Relaxed structures: Ta2S3Se

In Ta2S3Se, every S atom was replaced by O or Te. Each began in the structure of Ta2S3Se, and the atoms and the lattice relaxed within its symmetry.

Ta2S3Se (P3m1), relaxed in PBE+D3(BJ) (VASP):
{"group": "P3m1", "cell": {"a": 3.331, "c": 11.922}, "sites": [["S", "1a", 0, 0, 0.6117], ["S", "1c", "2/3", "1/3", 0.1238], ["S", "1c", "2/3", "1/3", 0.3847], ["Se", "1a", 0, 0, 0.8858], ["Ta", "1b", "1/3", "2/3", 0.2541], ["Ta", "1b", "1/3", "2/3", 0.7398]]}
